Relaxed structures: AlBNP

In AlBNP, every Al atom was replaced by Ga or In. Each began in the structure of AlBNP, and the atoms and the lattice relaxed within its symmetry.

InBNP (P3m1), unstable to distortion according to a learned potential, relaxed in rev-vdW-DF2 (VASP):
{"group": "P3m1", "cell": {"a": 2.924, "c": 14.949}, "sites": [["B", "1a", 0, 0, 0.4258], ["B", "1a", 0, 0, 0.5531], ["In", "1a", 0, 0, 0.229], ["In", "1a", 0, 0, 0.7806], ["N", "1b", "1/3", "2/3", 0.4066], ["N", "1b", "1/3", "2/3", 0.9748], ["P", "1c", "2/3", "1/3", 0.0299], ["P", "1c", "2/3", "1/3", 0.6002]]}
